Relaxed structures: NiCu5Al6

Films of NiCu5Al6 with (010) faces were cut to different thicknesses. Each has the bulk's composition, and bare surfaces. Indices refer to the conventional cell of the ordered crystal (Cmmm). On the cubic axes of the simpler crystal in which Ni and Cu aren't told apart, (010) is of the type {110}. The in-plane lattice was held at the bulk's, and all atoms relaxed.

NiCu5Al6 (Cmmm), relaxed in r2SCAN+rVV10:
{"group": "Cmmm", "cell": {"a": 4.188, "b": 12.545, "c": 5.745}, "sites": [["Al", "4l", 0, 0.5, 0.246], ["Al", "8n", 0, 0.1642, 0.2468], ["Cu", "2d", 0, 0, 0.5], ["Cu", "4i", 0, 0.3329, 0], ["Cu", "4j", 0, 0.3311, 0.5], ["Ni", "2a", 0, 0, 0]]}

The (010) surface of NiCu5Al6 (Cmmm), 6.2 Å film, relaxed in r2SCAN:
12
Lattice="5.7542 0 0 0 4.2004 0 0 0 17.1699" pbc="T T F"
Cu 0 0 6.473
Cu 2.877 0 6.473
Al 1.423 2.1 6.455
Al 4.332 2.1 6.455
Al 1.403 0 8.585
Al 4.351 0 8.585
Ni 0 2.1 8.585
Cu 2.877 2.1 8.585
Cu 0 0 10.697
Cu 2.877 0 10.696
Al 1.423 2.1 10.715
Al 4.332 2.1 10.715

The (010) surface of NiCu5Al6 (Cmmm), 6.2 Å film, relaxed in PBEsol:
12
Lattice="5.7191 0 0 0 4.2095 0 0 0 17.1699" pbc="T T F"
Al 1.414 2.105 6.441
Al 4.305 2.105 6.441
Cu 0 0 6.465
Cu 2.86 0 6.468
Al 1.395 0 8.585
Al 4.324 0 8.585
Ni 0 2.105 8.585
Cu 2.86 2.105 8.585
Cu 0 0 10.704
Cu 2.86 0 10.702
Al 1.414 2.105 10.729
Al 4.305 2.105 10.729

The (010) surface of NiCu5Al6 (Cmmm), 6.2 Å film, relaxed in r2SCAN+rVV10:
12
Lattice="5.7434 0 0 0 4.1891 0 0 0 17.1699" pbc="T T F"
Cu 0 0 6.48
Cu 2.872 0 6.48
Al 1.421 2.095 6.453
Al 4.323 2.095 6.453
Al 1.401 0 8.585
Al 4.342 0 8.585
Ni 0 2.095 8.585
Cu 2.872 2.095 8.585
Cu 0 0 10.69
Cu 2.872 0 10.69
Al 1.421 2.095 10.717
Al 4.323 2.095 10.717

The (010) surface of NiCu5Al6 (Cmmm), 12.3 Å film, relaxed in r2SCAN:
24
Lattice="5.7542 0 0 0 4.2004 0 0 0 23.3426" pbc="T T F"
Cu 0 0 6.324
Cu 2.877 0 6.346
Al 1.421 2.1 6.401
Al 4.333 2.1 6.401
Al 1.403 0 8.427
Al 4.352 0 8.427
Ni 0 2.1 8.63
Cu 2.877 2.1 8.586
Cu 0 0 10.536
Cu 2.877 0 10.568
Al 1.422 2.1 10.637
Al 4.333 2.1 10.637
Al 1.422 0 12.706
Al 4.333 0 12.706
Cu 0 2.1 12.806
Cu 2.877 2.1 12.775
Ni 0 0 14.713
Cu 2.877 0 14.757
Al 1.403 2.1 14.915
Al 4.352 2.1 14.915
Al 1.421 0 16.942
Al 4.333 0 16.942
Cu 0 2.1 17.019
Cu 2.877 2.1 16.997

The (010) surface of NiCu5Al6 (Cmmm), 12.3 Å film, relaxed in PBEsol:
24
Lattice="5.7191 0 0 0 4.2095 0 0 0 23.3426" pbc="T T F"
Cu 0 0 6.31
Cu 2.86 0 6.329
Al 1.413 2.105 6.383
Al 4.306 2.105 6.383
Al 1.397 0 8.42
Al 4.322 0 8.42
Ni 0 2.105 8.626
Cu 2.86 2.105 8.585
Cu 0 0 10.527
Cu 2.86 0 10.56
Al 1.414 2.105 10.642
Al 4.306 2.105 10.642
Al 1.414 0 12.7
Al 4.306 0 12.7
Cu 0 2.105 12.815
Cu 2.86 2.105 12.783
Ni 0 0 14.717
Cu 2.86 0 14.757
Al 1.397 2.105 14.922
Al 4.322 2.105 14.922
Al 1.413 0 16.959
Al 4.306 0 16.959
Cu 0 2.105 17.032
Cu 2.86 2.105 17.013

The (010) surface of NiCu5Al6 (Cmmm), 12.3 Å film, relaxed in r2SCAN+rVV10:
24
Lattice="5.7434 0 0 0 4.1891 0 0 0 23.3426" pbc="T T F"
Cu 0 0 6.348
Cu 2.872 0 6.367
Al 1.419 2.095 6.406
Al 4.324 2.095 6.406
Al 1.401 0 8.442
Al 4.342 0 8.442
Ni 0 2.095 8.632
Cu 2.872 2.095 8.587
Cu 0 0 10.547
Cu 2.872 0 10.578
Al 1.42 2.095 10.635
Al 4.324 2.095 10.635
Al 1.42 0 12.708
Al 4.324 0 12.708
Cu 0 2.095 12.796
Cu 2.872 2.095 12.764
Ni 0 0 14.711
Cu 2.872 0 14.755
Al 1.401 2.095 14.901
Al 4.342 2.095 14.901
Al 1.419 0 16.937
Al 4.324 0 16.937
Cu 0 2.095 16.995
Cu 2.872 2.095 16.975

The (010) surface of NiCu5Al6 (Cmmm), 18.5 Å film, relaxed in r2SCAN:
36
Lattice="5.7542 0 0 0 4.2004 0 0 0 29.5153" pbc="T T F"
Cu 0 0 6.3
Cu 2.877 0 6.336
Al 1.416 2.1 6.32
Al 4.339 2.1 6.32
Al 1.406 0 8.402
Al 4.348 0 8.402
Ni 0 2.1 8.542
Cu 2.877 2.1 8.457
Cu 0 0 10.538
Al 1.427 2.1 10.526
Al 4.327 2.1 10.526
Cu 2.877 0 10.582
Cu 2.877 2.1 12.643
Al 1.42 0 12.68
Al 4.334 0 12.68
Cu 0 2.1 12.665
Ni 0 0 14.758
Cu 2.877 0 14.758
Al 1.414 2.1 14.758
Al 4.34 2.1 14.758
Al 1.42 0 16.836
Al 4.334 0 16.836
Cu 0 2.1 16.85
Cu 2.877 2.1 16.872
Cu 2.877 0 18.933
Cu 0 0 18.977
Al 1.427 2.1 18.99
Al 4.327 2.1 18.99
Ni 0 2.1 20.973
Al 1.406 0 21.114
Al 4.348 0 21.114
Cu 2.877 2.1 21.058
Cu 0 0 23.216
Cu 2.877 0 23.179
Al 1.416 2.1 23.196
Al 4.339 2.1 23.196

The (010) surface of NiCu5Al6 (Cmmm), 18.5 Å film, relaxed in PBEsol:
36
Lattice="5.7191 0 0 0 4.2095 0 0 0 29.5153" pbc="T T F"
Cu 0 0 6.286
Cu 2.86 0 6.323
Al 1.407 2.105 6.293
Al 4.312 2.105 6.293
Al 1.399 0 8.397
Al 4.32 0 8.397
Cu 2.86 2.105 8.44
Ni 0 2.105 8.529
Cu 0 0 10.533
Al 1.42 2.105 10.52
Al 4.299 2.105 10.52
Cu 2.86 0 10.582
Cu 2.86 2.105 12.64
Al 1.412 0 12.677
Al 4.307 0 12.677
Cu 0 2.105 12.663
Ni 0 0 14.758
Cu 2.86 0 14.758
Al 1.408 2.105 14.758
Al 4.311 2.105 14.758
Al 1.412 0 16.839
Al 4.307 0 16.839
Cu 0 2.105 16.852
Cu 2.86 2.105 16.876
Cu 2.86 0 18.933
Cu 0 0 18.982
Al 1.42 2.105 18.995
Al 4.299 2.105 18.995
Ni 0 2.105 20.986
Al 1.399 0 21.119
Al 4.32 0 21.119
Cu 2.86 2.105 21.075
Cu 0 0 23.23
Cu 2.86 0 23.192
Al 1.407 2.105 23.223
Al 4.312 2.105 23.223

The (010) surface of NiCu5Al6 (Cmmm), 18.5 Å film, relaxed in r2SCAN+rVV10:
36
Lattice="5.7434 0 0 0 4.1891 0 0 0 29.5153" pbc="T T F"
Cu 0 0 6.329
Al 1.414 2.095 6.332
Al 4.329 2.095 6.332
Cu 2.872 0 6.362
Al 1.405 0 8.421
Al 4.339 0 8.421
Cu 2.872 2.095 8.47
Ni 0 2.095 8.553
Al 1.425 2.095 10.535
Al 4.319 2.095 10.535
Cu 0 0 10.551
Cu 2.872 0 10.595
Cu 2.872 2.095 12.647
Al 1.418 0 12.685
Al 4.326 0 12.685
Cu 0 2.095 12.669
Ni 0 0 14.758
Cu 2.872 0 14.758
Al 1.412 2.095 14.758
Al 4.331 2.095 14.758
Al 1.418 0 16.83
Al 4.326 0 16.83
Cu 0 2.095 16.846
Cu 2.872 2.095 16.868
Cu 2.872 0 18.921
Cu 0 0 18.964
Al 1.425 2.095 18.98
Al 4.319 2.095 18.98
Ni 0 2.095 20.962
Cu 2.872 2.095 21.045
Al 1.405 0 21.094
Al 4.339 0 21.094
Cu 0 0 23.187
Cu 2.872 0 23.153
Al 1.414 2.095 23.183
Al 4.329 2.095 23.183
